Computed properties of AlSi2TaO8 (I-4m2)

This crystal was derived from ScSi2TaO8 (I-4m2; itself made from HfSiO4 by substitution) by replacing Sc by Al.

Method
PBE: plane-wave DFT (GPAW), gave the structure
HSE06: hybrid DFT (VASP), at the PBE geometry
SevenNet-0: machine-learned potential, relaxed for itself
PBEsol: plane-wave DFT (VASP), relaxed for itself

Computing times, on virtual CPUs of a shared server
Method | k-points | One run
PBE (GPAW) | 6×6×6 | 2.6 min on 2 CPUs
PBEsol (VASP) | 6×6×6 | not given
revTPSS (VASP) | 6×6×6 | not given
HSE06 (VASP) | 3×3×3 | not given
SevenNet-0 | n/a | under 1 s on 1 CPU
One run is the wall time to compute the 12-atom cell from scratch, at fixed geometry with those k-points, plus any analysis of its bands, orbitals and charges, which differs between methods.

Properties
Property | Method and value
Band gap (eV) | PBE gives 3.79, HSE06 gives 5.46, PBEsol gives 3.85
Formation energy (eV/atom) | PBE gives −2.642, SevenNet-0 gives −2.728, PBEsol gives −2.844
Volume per atom (Å³) | PBE gives 10.05, SevenNet-0 gives 9.96, PBEsol gives 9.74
Harmonic-mean electron mass (m_e) | PBE gives 1.311, PBEsol gives 1.206
Harmonic-mean hole mass (m_e) | PBE gives 2.00, PBEsol gives 1.89

In PBE the gap is indirect; the valence edge is mainly O p; the conduction edge is mainly Ta d.

Stability
At 0 K, SevenNet-0 finds it unstable, with imaginary vibration at the zone centre (down to 156i cm⁻¹).

Structure
{"space_group": "I-4m2 (No. 119)", "abc_angstrom": [6.329, 6.329, 6.019], "angles": [90, 90, 90], "sites": [["O", "8i", 0.1922, 0, 0.3198], ["O", "8i", 0, 0.3072, 0.0626], ["Si", "2c", 0, 0.5, 0.25], ["Si", "2b", 0, 0, 0.5], ["Al", "2a", 0, 0, 0], ["Ta", "2d", 0.5, 0, 0.25]]}

Ta has 8 O at 1.99 to 2.24 Å; Al has 8 O at 1.98 to 2.28 Å; Si has 4 O at 1.63 to 1.66 Å.